BeSnAs2 (R3m)

The starting structure is that of AlAs (F-43m), with Al replaced by equal parts of Be and Sn in one ordered arrangement.

How was it computed?
Our DFT code relaxed the cell in PBEsol, with our DFT code's soft PAW datasets, plane waves to 420 eV, Gaussian smearing of 0.1 eV. That geometry also served for r2SCAN+rVV10 (VASP). A copy was also relaxed with the machine-learned potential PET-MAD-S 1.6.

Computing times, on virtual CPUs of a shared Intel Xeon (Granite Rapids) server
Method | k-points | One run
PBEsol (our DFT code) | 10×10×10 | 86 s on 1 CPU
r2SCAN+rVV10 (VASP) | 10×10×10 | not given
PET-MAD-S 1.6 | n/a | under 1 s on 1 CPU
One run is the wall time to compute the 4-atom cell from scratch, at fixed geometry with those k-points, plus any analysis of its bands, orbitals and charges, which differs between methods.

What does the calculation predict?
Property | PBEsol | PET-MAD-S 1.6 | r2SCAN+rVV10
Band gap (eV) | 0.02 | n/a | 0.34
Formation energy (eV/atom) | −0.090 | −0.177 | n/a
Volume per atom (Å³) | 22.04 | 22.52 | n/a
Bulk modulus (GPa) | n/a | 62 | n/a

What is known of its stability?
At 0 K, PET-MAD-S 1.6 finds no imaginary vibration in a supercell of 32 atoms.

Where are the atoms?
The crystal is trigonal (R3m). Its primitive cell in extended XYZ format, in Å:
4
Lattice="1.9778 1.1419 6.5069 -1.9778 1.1419 6.5069 0 -2.2838 6.5069" pbc="T T T"
Be 0 0 19.358
As 0 0 12.493
As 0 0 2.151
Sn 0 0 9.92

Be has 4 As at 2.31 Å; Sn has 4 As at 2.57 to 2.61 Å.